Hexagonal Tm2Co7B3 from first principles

The starting structure is Materials Project mp-1190854.

Method
VASP relaxed the atoms and the lattice in PBE, with PBE PAW potentials (B, Co, Tm_3), a 520 eV cutoff, Gaussian smearing of 0.1 eV and 6×6×2 k-points along the computed cell's own vectors. The spins are collinear and spin–orbit coupling is left out, so no moment has an orbital part. An atom's moment is the part within a sphere round it, so the atoms' moments needn't add up to the cell's. In a test, such moments on V to Ni lay typically 0.2 to 0.4 μB from measured ordered moments.

Computing times, on virtual CPUs of a shared Intel Xeon server
Method | k-points | Work | Runs | Total CPU time
PBE (VASP) | 6×6×2 | 1 cell of 24 atoms, relaxed | 5 | 3.7 h
A total includes any relaxation, mostly from another method's geometry, and further runs for band edges, spin states, other properties or references, whose cells and meshes can differ.

The 4f electrons of Tm are frozen in the core, as in Tm³⁺, so no computed moment includes theirs. By Hund's rules the free ion has 7 μB, from spin and orbit together, and a crystal's field can lower that. The PBE formation energy is against the pure elements, each relaxed by the same method, and has no fitted corrections. In a test on known compounds, such values lay typically 0.05 eV per atom from measured enthalpies, and over 0.18 in one case of ten. It doesn't show whether the crystal is stable against other compounds.

Results
Property | Method and value
Net spin moment of the 24-atom cell, without the 4f electrons of Tm | PBE gives 7.66 μB
Formation energy | PBE gives −0.430 eV/atom
Volume | PBE gives 11.41 Å³ per atom

In PBE the state given has parallel spins, and no gap or one of under 0.1 eV. Its spins started with sizes of 2.5 μB on Co. The crystal was first relaxed from a start with parallel spins, and two other patterns of signs were then tried at that geometry. Both ended with much the same moments as the first. An order that wasn't tried may lie lower. The relaxation kept the symmetry of the atoms and their starting spins. Any distortions of under 0.02 Å were then averaged out.

Structure
The crystal is hexagonal (P6/mmm). Its 24-atom cell in fractional coordinates:
a, b, c = 4.979, 4.979, 12.754 Å; α, β, γ = 90°, 90°, 120°
B 0.3333 0.6667 0.5
B 0.6667 0.3333 0.5
B 0.3333 0.6667 0.7317
B 0.6667 0.3333 0.7317
B 0.6667 0.3333 0.2683
B 0.3333 0.6667 0.2683
Co 0.3333 0.6667 0
Co 0.6667 0.3333 0
Co 0.5 0 0.8459
Co 0 0.5 0.8459
Co 0.5 0.5 0.8459
Co 0.5 0 0.1541
Co 0 0.5 0.1541
Co 0.5 0.5 0.1541
Co 0.5 0 0.616
Co 0 0.5 0.616
Co 0.5 0.5 0.616
Co 0.5 0 0.384
Co 0 0.5 0.384
Co 0.5 0.5 0.384
Tm 0 0 0
Tm 0 0 0.5
Tm 0 0 0.7388
Tm 0 0 0.2612

Spin moments in μB, without the 4f electrons of Tm, in the same order of atoms:
PBE: −0.01 −0.01 −0.02 −0.02 −0.02 −0.02 1.62 1.62 0.73 0.73 0.73 0.73 0.73 0.73 0.12 0.12 0.12 0.12 0.12 0.12 −0.22 −0.02 −0.13 −0.13